Relaxed structures: Cr3Mo3Ge2

In Cr3Mo3Ge2, a fraction x of the Mo atoms was replaced by V. Every composition used one cell of 16 atoms with 6 of these sites, and the atoms and the lattice relaxed.

VCr3Mo2Ge2 (C2), relaxed in r2SCAN:
{"group": "C2", "cell": {"a": 6.688, "b": 6.701, "c": 4.687, "beta": 90.01}, "sites": [["Cr", "2b", 0, 0.5024, 0.5], ["Cr", "4c", 0.1272, 0.1238, 0.7513], ["Ge", "4c", 0.2391, 0.2501, 0.2524], ["Mo", "4c", 0.1245, 0.8734, 0.2495], ["V", "2a", 0, 0.503, 0]]}

VCr3Mo2Ge2 (C2), relaxed in PBEsol:
{"group": "C2", "cell": {"a": 6.656, "b": 6.672, "c": 4.66, "beta": 90.02}, "sites": [["Cr", "2b", 0, 0.4976, 0.5], ["Cr", "4c", 0.127, 0.8763, 0.2487], ["Ge", "4c", 0.2392, 0.7499, 0.7478], ["Mo", "4c", 0.1245, 0.1264, 0.7502], ["V", "2a", 0, 0.4971, 0]]}

V3Cr6Mo3Ge4 (P1), relaxed in PBEsol:
16
Lattice="0.0169 3.8068 5.3779 3.2867 1.9436 -5.3961 -3.3001 1.9319 -5.4085" pbc="T T T"
Ge 0.027 3.818 -6.725
Cr -0.834 2.398 -4.726
Cr 1.652 3.855 -4.728
Cr -0.806 5.31 -4.734
Mo 1.65 1.934 -3.378
V -2.475 3.344 -3.386
V 0.828 6.253 -3.403
Ge -0.01 3.889 -2.777
Cr -0.851 1.441 -2.054
Cr 2.468 4.313 -2.035
Cr -1.627 5.749 -2.048
Mo 0.829 2.408 -0.684
Mo -1.641 3.834 -0.691
V 0.827 5.257 -0.694
Ge 0.003 3.807 1.399
Ge 0.003 3.814 5.34

V5Cr6MoGe4 (C2), relaxed in PBEsol:
{"group": "C2", "cell": {"a": 11.358, "b": 6.533, "c": 6.538, "beta": 125.12}, "sites": [["Cr", "4c", 0.1242, 0.4992, 0.2497], ["Cr", "4c", 0.1243, 0.0004, 0.749], ["Cr", "4c", 0.2469, 0.3753, 0.7469], ["Ge", "4c", 0.128, 0.6223, 0.8764], ["Ge", "4c", 0.128, 0.1278, 0.3821], ["Mo", "2a", 0, 0.8748, 0], ["V", "2b", 0, 0.375, 0.5], ["V", "4c", 0.1241, 0.7497, 0.4997], ["V", "4c", 0.1242, 0.2504, 0.999]]}

V3Cr3Ge2 (R32), relaxed in r2SCAN:
{"group": "R32", "cell": {"a": 6.544, "c": 8.031}, "sites": [["Cr", "9e", 0, 0.25, 0.5], ["Ge", "6c", 0, 0, 0.2509], ["V", "9d", 0, 0.7501, 0]]}
